Relaxed structures: Ba2AgCu

In Ba2AgCu, every Ag atom was replaced by Mg, Pd, Cd or Hg. Each began in the structure of Ba2AgCu, and the atoms and the lattice relaxed within its symmetry.

Ba2AgCu (R3m), relaxed in AM05 (SIESTA):
{"group": "R3m", "cell": {"a": 4.505, "c": 24.27}, "sites": [["Ag", "3a", 0, 0, 0.7518], ["Ba", "3a", 0, 0, 0.1716], ["Ba", "3a", 0, 0, 0.9987], ["Cu", "3a", 0, 0, 0.4189]]}

Ba2MgCu (R3m), relaxed in HSE06 (our DFT code):
{"group": "R3m", "cell": {"a": 4.779, "c": 26.187}, "sites": [["Ba", "3a", 0, 0, 0.1733], ["Ba", "3a", 0, 0, 0.9972], ["Cu", "3a", 0, 0, 0.4185], ["Mg", "3a", 0, 0, 0.752]]}

Ba2MgCu (R3m), relaxed in HISS (our DFT code):
{"group": "R3m", "cell": {"a": 4.798, "c": 26.225}, "sites": [["Ba", "3a", 0, 0, 0.0029], ["Ba", "3a", 0, 0, 0.8265], ["Cu", "3a", 0, 0, 0.5815], ["Mg", "3a", 0, 0, 0.248]]}

Ba2PdCu (R3m), relaxed in HSE06 (our DFT code):
{"group": "R3m", "cell": {"a": 4.587, "c": 25.048}, "sites": [["Ba", "3a", 0, 0, 0.8343], ["Ba", "3a", 0, 0, 0.9952], ["Cu", "3a", 0, 0, 0.5816], ["Pd", "3a", 0, 0, 0.2479]]}

Ba2PdCu (R3m), relaxed in HISS (our DFT code):
{"group": "R3m", "cell": {"a": 4.604, "c": 25.055}, "sites": [["Ba", "3a", 0, 0, 0.0048], ["Ba", "3a", 0, 0, 0.1657], ["Cu", "3a", 0, 0, 0.4184], ["Pd", "3a", 0, 0, 0.7521]]}

Ba2CdCu (R3m), relaxed in PBEsol (our DFT code):
{"group": "R3m", "cell": {"a": 4.652, "c": 24.682}, "sites": [["Ba", "3a", 0, 0, 0.0004], ["Ba", "3a", 0, 0, 0.8291], ["Cd", "3a", 0, 0, 0.2481], ["Cu", "3a", 0, 0, 0.5815]]}

Ba2CdCu (R3m), relaxed in HSE06 (our DFT code):
{"group": "R3m", "cell": {"a": 4.767, "c": 25.899}, "sites": [["Ba", "3a", 0, 0, 0.171], ["Ba", "3a", 0, 0, 0.9996], ["Cd", "3a", 0, 0, 0.7519], ["Cu", "3a", 0, 0, 0.4186]]}

Ba2CdCu (R3m), relaxed in HISS (our DFT code):
{"group": "R3m", "cell": {"a": 4.777, "c": 25.932}, "sites": [["Ba", "3a", 0, 0, 0.171], ["Ba", "3a", 0, 0, 0.9996], ["Cd", "3a", 0, 0, 0.7519], ["Cu", "3a", 0, 0, 0.4186]]}

Ba2HgCu (R3m), relaxed in PBEsol (our DFT code):
{"group": "R3m", "cell": {"a": 4.646, "c": 24.475}, "sites": [["Ba", "3a", 0, 0, 0.0005], ["Ba", "3a", 0, 0, 0.1701], ["Cu", "3a", 0, 0, 0.4185], ["Hg", "3a", 0, 0, 0.7519]]}

Ba2HgCu (R3m), relaxed in HSE06 (our DFT code):
{"group": "R3m", "cell": {"a": 4.755, "c": 25.564}, "sites": [["Ba", "3a", 0, 0, 0.8303], ["Ba", "3a", 0, 0, 0.9991], ["Cu", "3a", 0, 0, 0.5815], ["Hg", "3a", 0, 0, 0.2481]]}

Ba2HgCu (R3m), relaxed in HISS (our DFT code):
{"group": "R3m", "cell": {"a": 4.762, "c": 25.618}, "sites": [["Ba", "3a", 0, 0, 0.8304], ["Ba", "3a", 0, 0, 0.999], ["Cu", "3a", 0, 0, 0.5815], ["Hg", "3a", 0, 0, 0.2481]]}

Ba2HgCu (R3m), relaxed in AM05 (SIESTA):
{"group": "R3m", "cell": {"a": 4.543, "c": 23.999}, "sites": [["Ba", "3a", 0, 0, 0.1722], ["Ba", "3a", 0, 0, 0.9983], ["Cu", "3a", 0, 0, 0.419], ["Hg", "3a", 0, 0, 0.7516]]}

Ba2CdCu (R3m), held on the lattice of Ba2AgCu, relaxed in r2SCAN (our DFT code):
{"group": "R3m", "cell": {"a": 4.637, "c": 25.124}, "sites": [["Ba", "3a", 0, 0, 0.1721], ["Ba", "3a", 0, 0, 0.9984], ["Cd", "3a", 0, 0, 0.7519], ["Cu", "3a", 0, 0, 0.4185]]}

Ba2CdCu (R3m), held on the lattice of Ba2AgCu, relaxed in PBEsol (our DFT code):
{"group": "R3m", "cell": {"a": 4.562, "c": 24.313}, "sites": [["Ba", "3a", 0, 0, 0.0026], ["Ba", "3a", 0, 0, 0.8269], ["Cd", "3a", 0, 0, 0.2481], ["Cu", "3a", 0, 0, 0.5815]]}

Ba2CdCu (R3m), held on the lattice of Ba2AgCu, relaxed in HSE06 (our DFT code):
{"group": "R3m", "cell": {"a": 4.744, "c": 24.805}, "sites": [["Ba", "3a", 0, 0, 0.1734], ["Ba", "3a", 0, 0, 0.9972], ["Cd", "3a", 0, 0, 0.7519], ["Cu", "3a", 0, 0, 0.4185]]}

Ba2CdCu (R3m), held on the lattice of Ba2AgCu, relaxed in HISS (our DFT code):
{"group": "R3m", "cell": {"a": 4.761, "c": 24.829}, "sites": [["Ba", "3a", 0, 0, 0.1733], ["Ba", "3a", 0, 0, 0.9973], ["Cd", "3a", 0, 0, 0.7519], ["Cu", "3a", 0, 0, 0.4185]]}
